Relaxed structures: NaAgCl2

In NaAgCl2, every Na atom was replaced by Li or Cu. Each began in the structure of NaAgCl2, and the atoms and the lattice relaxed within its symmetry.

NaAgCl2 (P4/mmm), relaxed in PBE (CP2K):
{"group": "P4/mmm", "cell": {"a": 4.012, "c": 5.662}, "sites": [["Ag", "1d", 0.5, 0.5, 0.5], ["Cl", "1b", 0, 0, 0.5], ["Cl", "1c", 0.5, 0.5, 0], ["Na", "1a", 0, 0, 0]]}

LiAgCl2 (P4/mmm), unstable to distortion according to a learned potential, relaxed in PBE (CP2K):
{"group": "P4/mmm", "cell": {"a": 3.881, "c": 5.499}, "sites": [["Ag", "1d", 0.5, 0.5, 0.5], ["Cl", "1b", 0, 0, 0.5], ["Cl", "1c", 0.5, 0.5, 0], ["Li", "1a", 0, 0, 0]]}

CuAgCl2 (P4/mmm), unstable to distortion according to a learned potential, relaxed in PBEsol (VASP):
{"group": "P4/mmm", "cell": {"a": 3.721, "c": 5.259}, "sites": [["Ag", "1d", 0.5, 0.5, 0.5], ["Cl", "1b", 0, 0, 0.5], ["Cl", "1c", 0.5, 0.5, 0], ["Cu", "1a", 0, 0, 0]]}

CuAgCl2 (P4/mmm), unstable to distortion according to a learned potential, relaxed in PBE (CP2K):
{"group": "P4/mmm", "cell": {"a": 3.84, "c": 5.425}, "sites": [["Ag", "1d", 0.5, 0.5, 0.5], ["Cl", "1b", 0, 0, 0.5], ["Cl", "1c", 0.5, 0.5, 0], ["Cu", "1a", 0, 0, 0]]}

CuAgCl2 (P4/mmm), held on the lattice of NaAgCl2, relaxed in PBEsol (VASP):
{"group": "P4/mmm", "cell": {"a": 3.893, "c": 5.489}, "sites": [["Ag", "1d", 0.5, 0.5, 0.5], ["Cl", "1b", 0, 0, 0.5], ["Cl", "1c", 0.5, 0.5, 0], ["Cu", "1a", 0, 0, 0]]}

CuAgCl2 (P4/mmm), held on the lattice of NaAgCl2, relaxed in PBE (CP2K):
{"group": "P4/mmm", "cell": {"a": 4.012, "c": 5.661}, "sites": [["Ag", "1d", 0.5, 0.5, 0.5], ["Cl", "1b", 0, 0, 0.5], ["Cl", "1c", 0.5, 0.5, 0], ["Cu", "1a", 0, 0, 0]]}
